Relaxed structures: Sr2AgCuAs2

In Sr2AgCuAs2, one As atom in 24 (next to 3 Ag) was replaced by Se or Bi. All runs used one cell of 72 atoms, in which the atoms and the lattice relaxed.

Sr2AgCuAs2 (P-6m2), relaxed in r2SCAN+rVV10 (our DFT code):
{"group": "P-6m2", "cell": {"a": 4.391, "c": 8.382}, "sites": [["Ag", "1f", "2/3", "1/3", 0.5], ["As", "1d", "1/3", "2/3", 0.5], ["As", "1e", "2/3", "1/3", 0], ["Cu", "1c", "1/3", "2/3", 0], ["Sr", "2g", 0, 0, 0.2474]]}

Sr2AgCuAs2 (P-6m2), relaxed in HSE06 (VASP):
{"group": "P-6m2", "cell": {"a": 4.427, "c": 8.447}, "sites": [["Ag", "1f", "2/3", "1/3", 0.5], ["As", "1d", "1/3", "2/3", 0.5], ["As", "1e", "2/3", "1/3", 0], ["Cu", "1c", "1/3", "2/3", 0], ["Sr", "2g", 0, 0, 0.2472]]}

Sr2AgCuAs2 (P-6m2), relaxed in HSE12 (VASP):
{"group": "P-6m2", "cell": {"a": 4.424, "c": 8.421}, "sites": [["Ag", "1d", "1/3", "2/3", 0.5], ["As", "1c", "1/3", "2/3", 0], ["As", "1f", "2/3", "1/3", 0.5], ["Cu", "1e", "2/3", "1/3", 0], ["Sr", "2g", 0, 0, 0.2473]]}

Se substituting for As (next to 3 Ag) in Sr2AgCuAs2 (P-6m2), 1 in 24, relaxed in r2SCAN (our DFT code):
{"group": "R32", "cell": {"a": 15.298, "c": 25.323}, "sites": [["Ag", "9e", 0, 0.1723, 0.5], ["Ag", "9e", 0, 0.6646, 0.5], ["Ag", "18f", 0.0008, 0.1672, 0.1668], ["As", "6c", 0, 0, 0.167], ["As", "9d", 0, 0.1665, 0], ["As", "9d", 0, 0.667, 0], ["As", "9e", 0, 0.4987, 0.5], ["As", "18f", 0, 0.5016, 0.1664], ["As", "18f", 0.0001, 0.1663, 0.3345], ["Cu", "3a", 0, 0, 0], ["Cu", "6c", 0, 0, 0.3343], ["Cu", "9d", 0, 0.5, 0], ["Cu", "18f", 0.0004, 0.5002, 0.667], ["Se", "3b", 0, 0, 0.5], ["Sr", "18f", 0.0001, 0.8306, 0.585], ["Sr", "18f", 0.0001, 0.3344, 0.4151], ["Sr", "18f", 0.0006, 0.8342, 0.9178], ["Sr", "18f", 0.0007, 0.8341, 0.7486]]}

Se substituting for As (next to 3 Ag) in Sr2AgCuAs2 (P-6m2), 1 in 24, relaxed in PBEsol (our DFT code):
{"group": "R32", "cell": {"a": 15.144, "c": 25.003}, "sites": [["Ag", "9e", 0, 0.1713, 0.5], ["Ag", "9e", 0, 0.6649, 0.5], ["Ag", "18f", 0.0007, 0.1672, 0.1667], ["As", "6c", 0, 0, 0.1671], ["As", "9d", 0, 0.1665, 0], ["As", "9d", 0, 0.667, 0], ["As", "9e", 0, 0.4989, 0.5], ["As", "18f", 0, 0.5014, 0.1664], ["As", "18f", 0.0001, 0.1663, 0.3345], ["Cu", "3a", 0, 0, 0], ["Cu", "6c", 0, 0, 0.3341], ["Cu", "9d", 0, 0.5, 0], ["Cu", "18f", 0.0003, 0.5001, 0.6669], ["Se", "3b", 0, 0, 0.5], ["Sr", "18f", 0.0001, 0.8309, 0.5851], ["Sr", "18f", 0.0001, 0.3343, 0.415], ["Sr", "18f", 0.0006, 0.8341, 0.9179], ["Sr", "18f", 0.0006, 0.834, 0.7486]]}

Se substituting for As (next to 3 Ag) in Sr2AgCuAs2 (P-6m2), 1 in 24, relaxed in r2SCAN+rVV10 (our DFT code):
{"group": "R32", "cell": {"a": 15.243, "c": 25.083}, "sites": [["Ag", "9e", 0, 0.172, 0.5], ["Ag", "9e", 0, 0.6647, 0.5], ["Ag", "18f", 0.0008, 0.1672, 0.1668], ["As", "6c", 0, 0, 0.1671], ["As", "9d", 0, 0.1665, 0], ["As", "9d", 0, 0.667, 0], ["As", "9e", 0, 0.4988, 0.5], ["As", "18f", 0, 0.5016, 0.1664], ["As", "18f", 0.0001, 0.1663, 0.3346], ["Cu", "3a", 0, 0, 0], ["Cu", "6c", 0, 0, 0.3342], ["Cu", "9d", 0, 0.5, 0], ["Cu", "18f", 0.0004, 0.5001, 0.667], ["Se", "3b", 0, 0, 0.5], ["Sr", "18f", 0.0001, 0.8308, 0.585], ["Sr", "18f", 0.0001, 0.3344, 0.4151], ["Sr", "18f", 0.0006, 0.8342, 0.9178], ["Sr", "18f", 0.0007, 0.834, 0.7487]]}

Se substituting for As (next to 3 Ag) in Sr2AgCuAs2 (P-6m2), 1 in 24, relaxed in HSE06 (VASP):
{"group": "R32", "cell": {"a": 15.371, "c": 25.325}, "sites": [["Ag", "9e", 0, 0.1717, 0.5], ["Ag", "9e", 0, 0.6646, 0.5], ["Ag", "18f", 0.0009, 0.1673, 0.1668], ["As", "6c", 0, 0, 0.1669], ["As", "9d", 0, 0.1666, 0], ["As", "9d", 0, 0.6669, 0], ["As", "9e", 0, 0.4988, 0.5], ["As", "18f", 0, 0.1663, 0.3346], ["As", "18f", 0.0002, 0.5016, 0.1665], ["Cu", "3a", 0, 0, 0], ["Cu", "6c", 0, 0, 0.3343], ["Cu", "9d", 0, 0.4998, 0], ["Cu", "18f", 0.0005, 0.5001, 0.667], ["Se", "3b", 0, 0, 0.5], ["Sr", "18f", 0, 0.3344, 0.4152], ["Sr", "18f", 0, 0.8303, 0.585], ["Sr", "18f", 0.0007, 0.8343, 0.9177], ["Sr", "18f", 0.0007, 0.8342, 0.7488]]}

Bi substituting for As (next to 3 Ag) in Sr2AgCuAs2 (P-6m2), 1 in 24, relaxed in r2SCAN (our DFT code):
{"group": "R32", "cell": {"a": 15.327, "c": 25.432}, "sites": [["Ag", "9d", 0, 0.1778, 0], ["Ag", "9d", 0, 0.6657, 0], ["Ag", "18f", 0.0011, 0.1666, 0.3332], ["As", "6c", 0, 0, 0.3333], ["As", "9d", 0, 0.4997, 0], ["As", "9e", 0, 0.1662, 0.5], ["As", "9e", 0, 0.6673, 0.5], ["As", "18f", 0.0002, 0.167, 0.1665], ["As", "18f", 0.0035, 0.5028, 0.3334], ["Bi", "3a", 0, 0, 0], ["Cu", "3b", 0, 0, 0.5], ["Cu", "6c", 0, 0, 0.1651], ["Cu", "9e", 0, 0.4992, 0.5], ["Cu", "18f", 0.0006, 0.5002, 0.1667], ["Sr", "18f", 0, 0.8292, 0.9148], ["Sr", "18f", 0.0001, 0.8343, 0.2489], ["Sr", "18f", 0.0001, 0.3352, 0.0846], ["Sr", "18f", 0.0001, 0.834, 0.4174]]}

Bi substituting for As (next to 3 Ag) in Sr2AgCuAs2 (P-6m2), 1 in 24, relaxed in PBEsol (our DFT code):
{"group": "R32", "cell": {"a": 15.182, "c": 25.122}, "sites": [["Ag", "9d", 0, 0.1779, 0], ["Ag", "9d", 0, 0.6656, 0], ["Ag", "18f", 0.0011, 0.1665, 0.3332], ["As", "6c", 0, 0, 0.3334], ["As", "9d", 0, 0.4997, 0], ["As", "9e", 0, 0.1662, 0.5], ["As", "9e", 0, 0.6673, 0.5], ["As", "18f", 0.0002, 0.167, 0.1663], ["As", "18f", 0.0035, 0.5029, 0.3334], ["Bi", "3a", 0, 0, 0], ["Cu", "3b", 0, 0, 0.5], ["Cu", "6c", 0, 0, 0.1645], ["Cu", "9e", 0, 0.4993, 0.5], ["Cu", "18f", 0.0006, 0.5002, 0.1668], ["Sr", "18f", 0.0001, 0.3353, 0.0849], ["Sr", "18f", 0.0001, 0.829, 0.9146], ["Sr", "18f", 0.0001, 0.8344, 0.2485], ["Sr", "18f", 0.0001, 0.834, 0.4177]]}

Bi substituting for As (next to 3 Ag) in Sr2AgCuAs2 (P-6m2), 1 in 24, relaxed in r2SCAN+rVV10 (our DFT code):
{"group": "R32", "cell": {"a": 15.271, "c": 25.192}, "sites": [["Ag", "9e", 0, 0.1776, 0.5], ["Ag", "9e", 0, 0.6656, 0.5], ["Ag", "18f", 0.0011, 0.1665, 0.8332], ["As", "6c", 0, 0, 0.1665], ["As", "9d", 0, 0.1662, 0], ["As", "9d", 0, 0.6673, 0], ["As", "9e", 0, 0.4997, 0.5], ["As", "18f", 0.0002, 0.167, 0.6664], ["As", "18f", 0.0034, 0.5028, 0.8335], ["Bi", "3b", 0, 0, 0.5], ["Cu", "3a", 0, 0, 0], ["Cu", "6c", 0, 0, 0.3352], ["Cu", "9d", 0, 0.4993, 0], ["Cu", "18f", 0.0006, 0.5001, 0.6667], ["Sr", "18f", 0, 0.8291, 0.4149], ["Sr", "18f", 0.0001, 0.3352, 0.5846], ["Sr", "18f", 0.0001, 0.8344, 0.7488], ["Sr", "18f", 0.0001, 0.834, 0.9174]]}

Bi substituting for As (next to 3 Ag) in Sr2AgCuAs2 (P-6m2), 1 in 24, relaxed in HSE06 (VASP):
{"group": "R32", "cell": {"a": 15.398, "c": 25.392}, "sites": [["Ag", "9d", 0, 0.1775, 0], ["Ag", "9d", 0, 0.6656, 0], ["Ag", "18f", 0.0011, 0.1665, 0.3332], ["As", "6c", 0, 0, 0.3333], ["As", "9d", 0, 0.4997, 0], ["As", "9e", 0, 0.1662, 0.5], ["As", "9e", 0, 0.6672, 0.5], ["As", "18f", 0.0002, 0.167, 0.1665], ["As", "18f", 0.0034, 0.5027, 0.3333], ["Bi", "3a", 0, 0, 0], ["Cu", "3b", 0, 0, 0.5], ["Cu", "6c", 0, 0, 0.1649], ["Cu", "9e", 0, 0.4991, 0.5], ["Cu", "18f", 0.0006, 0.5002, 0.1667], ["Sr", "18f", 0, 0.8343, 0.7512], ["Sr", "18f", 0, 0.8292, 0.9148], ["Sr", "18f", 0.0001, 0.834, 0.4174], ["Sr", "18f", 0.0001, 0.3354, 0.0847]]}

Bi substituting for As (next to 3 Ag) in Sr2AgCuAs2 (P-6m2), 1 in 24, relaxed in HSE12 (VASP):
{"group": "R32", "cell": {"a": 15.386, "c": 25.316}, "sites": [["Ag", "9e", 0, 0.1774, 0.5], ["Ag", "9e", 0, 0.6657, 0.5], ["Ag", "18f", 0.0011, 0.1665, 0.8332], ["As", "6c", 0, 0, 0.1667], ["As", "9d", 0, 0.1662, 0], ["As", "9d", 0, 0.6671, 0], ["As", "9e", 0, 0.4997, 0.5], ["As", "18f", 0.0002, 0.167, 0.6665], ["As", "18f", 0.0034, 0.5027, 0.8333], ["Bi", "3b", 0, 0, 0.5], ["Cu", "3a", 0, 0, 0], ["Cu", "6c", 0, 0, 0.3352], ["Cu", "9d", 0, 0.4991, 0], ["Cu", "18f", 0.0006, 0.5002, 0.6667], ["Sr", "18f", 0, 0.8343, 0.2511], ["Sr", "18f", 0, 0.8292, 0.4148], ["Sr", "18f", 0, 0.8339, 0.9174], ["Sr", "18f", 0.0001, 0.3353, 0.5847]]}
